Crystal record: SrRh2AsN (I4mm)

SrRh2AsN was built from BaRh2AsP (I4mm; itself made from BaRh2As2 by substitution) by replacing Ba by Sr, then replacing P by N.

We optimised the atoms and lattice with plane-wave PBEsol in VASP, keeping the symmetry. For comparison we relaxed it with the machine-learned potential PET-OMat-S.

Computing times, on virtual CPUs of a shared server
Method | k-points | One run
PBEsol (VASP) | 10×10×10 | 93 s on 1 CPU
r2SCAN (VASP) | 10×10×10 | 4.6 min on 1 CPU
PET-OMat-S | n/a | under 1 s on 1 CPU
One run is the wall time to compute the 5-atom cell from scratch, at fixed geometry with those k-points, plus any analysis of its bands, orbitals and charges, which differs between methods.

A machine-learned potential finds that this structure, once disturbed, distorts and gains at least 135 meV per atom. The density of states is a broadened average over interpolated bands, and can be 20% or more from the value at the Fermi level itself.

The crystal is tetragonal, I4mm (No. 107), with a = 3.807 Å, c = 11.729 Å. Its sites are N 2a (0, 0, 0.6643); As 2a (0, 0, 0.3691); Rh 4b (0, 1/2, 0.2296); Sr 2a (0, 0, 0.0075).

Formation energy (eV/atom): PBEsol gives −0.351, PET-OMat-S gives −0.298
Volume per atom (Å³): PBEsol gives 16.99, PET-OMat-S gives 17.77
Density of states at E_F (states/eV per atom): PBEsol gives 0.56

It has no band gap in PBEsol, and the states at the Fermi level are mainly Rh d. In GPAW, PBEsol gives a formation energy of −0.302 eV/atom.

At 0 K, PET-OMat-S finds almost no stiffness against one strain.